Triclinic Na3LiH12Si8O24 from first principles

This crystal was built from NaH3Si2O6 (Fdd2) by replacing 25% of the Na by Li in an ordered pattern. The last r2SCAN run on this cell left a force of 0.08 eV/Å, so it isn't at rest in the electronic state that this run found.

How was it computed?
The DFT code relaxed the cell in r2SCAN, with the DFT code's soft PAW datasets, plane waves to 500 eV, Gaussian smearing of 0.02 eV. That geometry also served for the hybrid HSE06.

Computing times, on virtual CPUs of a shared AMD EPYC server
Method | k-points | One run
r2SCAN | 3×3×3 | 2.2 min on 2 CPUs
r2SCAN+D3(BJ) | 3×3×3 | 79 s on 2 CPUs
HSE06 | 2×2×2 | 78 s on 2 CPUs
DD-r2SCANH | 2×2×2 | 2.4 min on 2 CPUs
One run is the wall time to compute the 48-atom cell from scratch, at fixed geometry with those k-points, plus any analysis of its bands, orbitals and charges, which differs between methods. One run of DD-r2SCANH leaves out the run for its permittivity.

Where are the atoms?
The crystal is triclinic (P1). Its primitive cell in extended XYZ format, in Å:
48
Lattice="0.0183 9.0995 3.54 7.8701 0.027 3.5144 7.9089 9.1251 -0.0219" pbc="T T T"
H 11.502 6.715 3.493
H 4.222 11.585 3.49
H 8.28 11.123 5.194
H 7.728 7.075 5.284
H 11.764 15.889 5.495
H 11.885 11.508 5.452
H 8.216 11.103 3.636
H 7.985 7 3.745
H 2.448 5.996 1.515
H 5.354 3.18 1.488
H 9.246 10.466 6.755
H 14.39 16.875 6.763
O 9.108 7.568 1.273
O 6.69 10.673 1.263
O 10.671 12.181 2.979
O 5.09 6.113 2.968
O 9.361 14.146 4.017
O 6.402 4.112 4.002
O 10.341 9.669 2.173
O 5.411 8.635 2.221
O 11.685 15.264 6.232
O 11.961 12.142 6.181
O 8.255 10.525 4.411
O 7.926 7.624 4.484
O 3.146 7.357 1.528
O 4.644 1.873 1.491
O 8.552 2.695 3.244
O 7.229 15.547 3.247
O 2.002 5.087 1.404
O 5.84 4.08 1.375
O 1.812 9.514 3.122
O 13.906 8.685 3.115
O 3.709 7.971 4.083
O 12.068 10.312 4.036
O 8.156 12.499 2.288
O 7.621 5.76 2.303
Li 9.521 8.803 4.789
Na 6.226 9.348 4.459
Na 10.093 13.478 6.252
Na 13.561 13.905 6.225
Si 10.185 17.819 4.411
Si 13.478 9.565 4.386
Si 9.547 13.287 2.644
Si 6.211 4.993 2.64
Si 8.287 15.339 4.402
Si 7.478 2.912 4.38
Si 11.451 10.807 2.589
Si 4.29 7.488 2.615

What does the calculation predict?
Property | Method and value
Band gap (eV) | r2SCAN gives 5.84, HSE06 gives 6.99
Formation energy (eV/atom) | r2SCAN gives −2.182
Volume per atom (Å³) | r2SCAN gives 10.57
Mean static permittivity | r2SCAN gives 5.1

In r2SCAN the gap is nearly direct; the valence edge is mainly O p; the conduction edge is mainly Na s and O s. The hybrid DD-r2SCANH in a DFT program disagrees on the band gap, giving 9.74 eV.

What is known of its stability?
At 0 K, r2SCAN finds no imaginary vibration at the zone centre.